Relaxed structures: Ba2UNiO6

One point defect at a time was put into Ba2UNiO6: O vacancy; U vacancy; Li interstitial. The perfect cell has 40 atoms. In each cell the atoms and the lattice relaxed.

Ba2UNiO6 (Fm-3m), spin-polarized, relaxed in BLYP+U:
{"group": "Fm-3m", "cell": {"a": 8.562}, "sites": [["Ba", "8c", 0.25, 0.25, 0.25], ["Ni", "4b", 0, 0, 0.5], ["O", "24e", 0, 0, 0.247], ["U", "4a", 0, 0, 0]]}

A neutral U vacancy in Ba2UNiO6 (Fm-3m), 40-atom cell, spin-polarized, relaxed in PBEsol:
{"group": "Pm-3m", "cell": {"a": 8.153}, "sites": [["Ba", "8g", 0.2314, 0.2314, 0.2314], ["Ni", "1b", 0.5, 0.5, 0.5], ["Ni", "3d", 0, 0, 0.5], ["O", "6e", 0, 0, 0.2793], ["O", "6f", 0.255, 0.5, 0.5], ["O", "12h", 0, 0.2474, 0.5], ["U", "3c", 0, 0.5, 0.5]]}

A neutral U vacancy in Ba2UNiO6 (Fm-3m), 40-atom cell, spin-polarized, relaxed in BLYP+U:
{"group": "Pm-3m", "cell": {"a": 8.492}, "sites": [["Ba", "8g", 0.2319, 0.2319, 0.2319], ["Ni", "1b", 0.5, 0.5, 0.5], ["Ni", "3d", 0, 0, 0.5], ["O", "6e", 0, 0, 0.2788], ["O", "6f", 0.2422, 0.5, 0.5], ["O", "12h", 0, 0.2494, 0.5], ["U", "3c", 0, 0.5, 0.5]]}

A neutral U vacancy in Ba2UNiO6 (Fm-3m), 40-atom cell, spin-polarized, relaxed in r2SCAN (doubtful):
{"group": "Pm-3m", "cell": {"a": 8.26}, "sites": [["Ba", "8g", 0.236, 0.236, 0.236], ["Ni", "1b", 0.5, 0.5, 0.5], ["Ni", "3d", 0, 0, 0.5], ["O", "6e", 0, 0, 0.2852], ["O", "6f", 0.2464, 0.5, 0.5], ["O", "12h", 0, 0.2464, 0.5], ["U", "3c", 0, 0.5, 0.5]]}

A neutral Li interstitial in Ba2UNiO6 (Fm-3m), 40-atom cell, spin-polarized, relaxed in PBEsol:
{"group": "Cmmm", "cell": {"a": 11.596, "b": 11.677, "c": 8.444}, "sites": [["Ba", "4k", 0, 0, 0.2088], ["Ba", "4l", 0, 0.5, 0.2521], ["Ba", "8m", 0.25, 0.25, 0.2504], ["Li", "2d", 0, 0, 0.5], ["Ni", "4g", 0.2491, 0.5, 0], ["Ni", "4j", 0, 0.2502, 0.5], ["O", "8n", 0, 0.2516, 0.2482], ["O", "8o", 0.2494, 0, 0.2509], ["O", "8p", 0.1255, 0.1246, 0], ["O", "8p", 0.1277, 0.3784, 0], ["O", "8q", 0.1168, 0.1201, 0.5], ["O", "8q", 0.1254, 0.3715, 0.5], ["U", "4h", 0.2498, 0.5, 0.5], ["U", "4i", 0, 0.2555, 0]]}

A neutral Li interstitial in Ba2UNiO6 (Fm-3m), 40-atom cell, spin-polarized, relaxed in BLYP+U:
{"group": "Cmmm", "cell": {"a": 11.995, "b": 12.078, "c": 8.841}, "sites": [["Ba", "4k", 0, 0, 0.2065], ["Ba", "4l", 0, 0.5, 0.2499], ["Ba", "8m", 0.25, 0.25, 0.247], ["Li", "2d", 0, 0, 0.5], ["Ni", "4g", 0.2483, 0.5, 0], ["Ni", "4j", 0, 0.2505, 0.5], ["O", "8n", 0, 0.2529, 0.2431], ["O", "8o", 0.2496, 0, 0.2607], ["O", "8p", 0.1236, 0.1239, 0], ["O", "8p", 0.1273, 0.377, 0], ["O", "8q", 0.1168, 0.1168, 0.5], ["O", "8q", 0.1291, 0.3735, 0.5], ["U", "4h", 0.2491, 0, 0.5], ["U", "4i", 0, 0.2554, 0]]}

A neutral Li interstitial in Ba2UNiO6 (Fm-3m), 40-atom cell, spin-polarized, relaxed in r2SCAN:
{"group": "Cmmm", "cell": {"a": 11.709, "b": 11.779, "c": 8.53}, "sites": [["Ba", "4k", 0, 0, 0.2099], ["Ba", "4l", 0, 0.5, 0.2516], ["Ba", "8m", 0.25, 0.25, 0.2495], ["Li", "2d", 0, 0, 0.5], ["Ni", "4g", 0.2487, 0.5, 0], ["Ni", "4j", 0, 0.2501, 0.5], ["O", "8n", 0, 0.2515, 0.2467], ["O", "8o", 0.2494, 0, 0.2531], ["O", "8p", 0.1251, 0.1248, 0], ["O", "8p", 0.1269, 0.3777, 0], ["O", "8q", 0.1167, 0.1187, 0.5], ["O", "8q", 0.1265, 0.3722, 0.5], ["U", "4h", 0.25, 0, 0.5], ["U", "4i", 0, 0.2551, 0]]}
